YGa4N5 (R-3m)

This crystal was built from YSc4N5 (R-3m; itself made from ScN by substitution) by replacing Sc by Ga.

How was it computed?
We optimised the atoms and lattice with plane-wave PBEsol in VASP, keeping the symmetry. We then ran PBE (Quantum ESPRESSO) on the result. For comparison we relaxed it with the machine-learned potential PET-OMat-S.

Computing times, on virtual CPUs of a shared server
Method | k-points | One run
PBEsol (VASP) | 9×9×9 | not given
PBE (Quantum ESPRESSO) | 9×9×9 | 4.1 min on 8 CPUs
PET-OMat-S | n/a | under 1 s on 1 CPU
One run is the wall time to compute the 10-atom cell from scratch, at fixed geometry with those k-points, plus any analysis of its bands, orbitals and charges, which differs between methods.

A machine-learned potential finds that this structure, once disturbed, distorts and gains at least 91 meV per atom.

Where are the atoms?
The crystal is trigonal (R-3m). Its primitive cell in fractional coordinates:
a, b, c = 3.103, 3.103, 12.591 Å; α, β, γ = 90°, 97.08°, 120°
N 0.5892 0.2946 0.8839
N 0.7956 0.8978 0.6934
N 0 0.5 0.5
N 0.2044 0.1022 0.3066
N 0.4108 0.7054 0.1161
Ga 0.1936 0.5968 0.7904
Ga 0.3977 0.1989 0.5966
Ga 0.6023 0.8011 0.4034
Ga 0.8064 0.4032 0.2096
Y 0 0 0

Y has 6 N at 2.30 Å; Ga has 6 N at 2.14 to 2.16 Å.

What does the calculation predict?
Method | Band gap (eV) | Formation energy (eV/atom) | Volume per atom (Å³) | Harmonic-mean electron mass (m_e)
PBEsol | 0.62 | −0.428 | 10.39 | 0.247
PET-OMat-S | n/a | −0.295 | 10.76 | n/a
PBE | 0.72 | n/a | n/a | n/a

In PBEsol the gap is indirect; the valence edge is mainly N p; the conduction edge is mainly Ga s and Y d.

What is known of its stability?
At 0 K, PET-OMat-S finds it unstable, with imaginary vibration at the zone centre (down to 37i cm⁻¹).